Relaxed structures: ZnSe

Biaxial strain was applied to ZnSe in the (001) plane. Positive strain is tensile. The atoms and the rest of the lattice relaxed, so that the only stress is the imposed one.

ZnSe (P4/nmm), -3% biaxial strain in the (001) plane, relaxed in PBE+D3(BJ) (VASP):
{"group": "P4/nmm", "origin": 2, "cell": {"a": 3.95, "c": 5.436}, "sites": [["Se", "2c", 0.25, 0.25, 0.2831], ["Zn", "2a", 0.25, 0.75, 0]]}

ZnSe (P4/nmm), -1.5% biaxial strain in the (001) plane, relaxed in PBE+D3(BJ) (VASP):
{"group": "P4/nmm", "origin": 2, "cell": {"a": 4.011, "c": 5.312}, "sites": [["Se", "2c", 0.25, 0.25, 0.2845], ["Zn", "2a", 0.25, 0.75, 0]]}

ZnSe (P4/nmm), +1.5% biaxial strain in the (001) plane, relaxed in PBE+D3(BJ) (VASP):
{"group": "P4/nmm", "origin": 2, "cell": {"a": 4.133, "c": 5.066}, "sites": [["Se", "2c", 0.25, 0.25, 0.2867], ["Zn", "2a", 0.25, 0.75, 0]]}

ZnSe (P4/nmm), +3% biaxial strain in the (001) plane, relaxed in PBE+D3(BJ) (VASP):
{"group": "P4/nmm", "origin": 2, "cell": {"a": 4.195, "c": 4.923}, "sites": [["Se", "2c", 0.25, 0.25, 0.2886], ["Zn", "2a", 0.25, 0.75, 0]]}

ZnSe (P4/nmm), +3% biaxial strain in the (001) plane, other dimensions held, relaxed in PBE+D3(BJ) (VASP):
{"group": "P4/nmm", "origin": 2, "cell": {"a": 4.195, "c": 5.192}, "sites": [["Se", "2c", 0.25, 0.25, 0.2764], ["Zn", "2a", 0.25, 0.75, 0]]}
